Crystal record: YMn3AlGa3O12 (R-3)

YMn3AlGa3O12 was derived from YMn3Al4O12 (Im-3) by replacing 75% of the Al by Ga in an ordered pattern.

We optimised the atoms and lattice with plane-wave HSE06, keeping the symmetry. For comparison we relaxed it with r2SCAN and the machine-learned potential SevenNet-0.

Computing times, on virtual CPUs of a shared AMD EPYC server
Method | k-points | One run
HSE06 | 3×3×3 | 85 s on 2 CPUs
r2SCAN | 5×5×5 | 1.9 min on 1 CPU
r2SCAN+rVV10 | 5×5×5 | 75 s on 1 CPU
SevenNet-0 | n/a | under 1 s on 1 CPU
PBEsol+DMFT (w2dynamics) | 6×6×6 | not given
One run is the wall time to compute the 20-atom cell from scratch, at fixed geometry with those k-points, plus any analysis of its bands, orbitals and charges, which differs between methods. Semilocal runs correct the energies, forces and stresses of HSE06 for a coarse k-mesh, and a single run's time leaves them out. DMFT's k-points and times are for primitive cells, which can have fewer atoms, and one run covers its bands and all the iterations of its loop.

The formation energy's elemental references include antiferromagnetic fcc Mn. The HSE06 k-mesh is coarse, which can put its gap about 0.05 eV off. Bulk YMn3AlGa3O12 was computed with parallel spins. At its relaxed geometry under PBEsol, one antiparallel start ends about 25 meV per magnetic atom lower, so the moment, gap and stability given are not the ground state's.

The crystal is trigonal (R-3). Its primitive cell in POSCAR format:
YMn3AlGa3O12
1.0
-3.6434 3.6503 3.6503
3.6503 -3.6434 3.6503
3.6503 3.6503 -3.6434
O Ga Al Mn Y
12 3 1 3 1
Direct
0.1747 0.6941 0.8681
0.8253 0.3059 0.1319
0.8192 0.6887 0.5196
0.1808 0.3113 0.4804
0.3059 0.1319 0.8253
0.6941 0.8681 0.1747
0.3113 0.4804 0.1808
0.6887 0.5196 0.8192
0.4804 0.1808 0.3113
0.5196 0.8192 0.6887
0.1319 0.8253 0.3059
0.8681 0.1747 0.6941
0.5 0 0
0 0.5 0
0 0 0.5
0.5 0.5 0.5
0.5 0.5 0
0.5 0 0.5
0 0.5 0.5
0 0 0

Method | Band gap (eV) | Formation energy (eV/atom) | Spin moment per atom (μB) | Volume per atom (Å³)
HSE06 | 4.52 | −2.279 | 0.60 | 9.73
r2SCAN | 2.84 | −2.449 | 0.60 | 9.76
SevenNet-0 | n/a | n/a | n/a | 10.15

Dynamical mean-field theory (PBEsol+DMFT in w2dynamics; U = 6.8 eV and J = 0.76 eV on Mn d; a static U of 8 eV on O p) describes the paramagnet at 600 K. Such results depend on U and J. The paramagnet is an insulator, but the Monte Carlo doesn't settle the size of its gap. It has unscreened d moments of up to 4.0 μB.

At 0 K, PBEsol in a DFT program finds no imaginary vibration at the zone centre.